Monoclinic Pd8Zn2Pb from first principles

Pd8Zn2Pb was derived from Pd8Zn2Sb (C2/m) by replacing Sb by Pb.

Method
Structure relaxed by r2SCAN in the program VASP. Relaxed separately: PBEsol (VASP) and the machine-learned potential PET-OMat-S.

Computing times, on virtual CPUs of a shared Intel Xeon server
Method | k-points | One run
r2SCAN (VASP) | 8×8×6 | 6 min on 16 CPUs
PBEsol (VASP) | 8×8×6 | 3.2 min on 6 CPUs
PET-OMat-S | n/a | under 1 s on 1 CPU
One run is the wall time to compute the 11-atom cell from scratch, at fixed geometry with those k-points, plus any analysis of its bands, orbitals and charges, which differs between methods.

The density of states is a broadened average over interpolated bands, and can be 20% or more from the value at the Fermi level itself.

Structure
{"space_group": "C2/m (No. 12)", "abc_angstrom": [13.942, 4.069, 6.245], "angles": [90, 106.79, 90], "sites": [["Zn", "4i", 0.2784, 0, 0.3485], ["Pd", "4i", 0.1018, 0, 0.4717], ["Pd", "4i", 0.8179, 0, 0.0751], ["Pd", "4i", 0.6522, 0, 0.217], ["Pd", "4i", 0.456, 0, 0.2748], ["Pb", "2a", 0, 0, 0]]}

Properties
Formation energy (eV/atom): r2SCAN gives −0.344, PBEsol gives −0.321, PET-OMat-S gives −0.327
Volume per atom (Å³): r2SCAN gives 15.42, PBEsol gives 15.01, PET-OMat-S gives 15.82
Bulk modulus (GPa): PET-OMat-S gives 136
Density of states within 0.4 eV of E_F (states/eV per atom): r2SCAN gives 0.47, PBEsol gives 0.52

It has no band gap in r2SCAN, and the states at the Fermi level are mainly Pd d.

Stability
At 0 K, PET-OMat-S finds no imaginary vibration in a supercell of 22 atoms.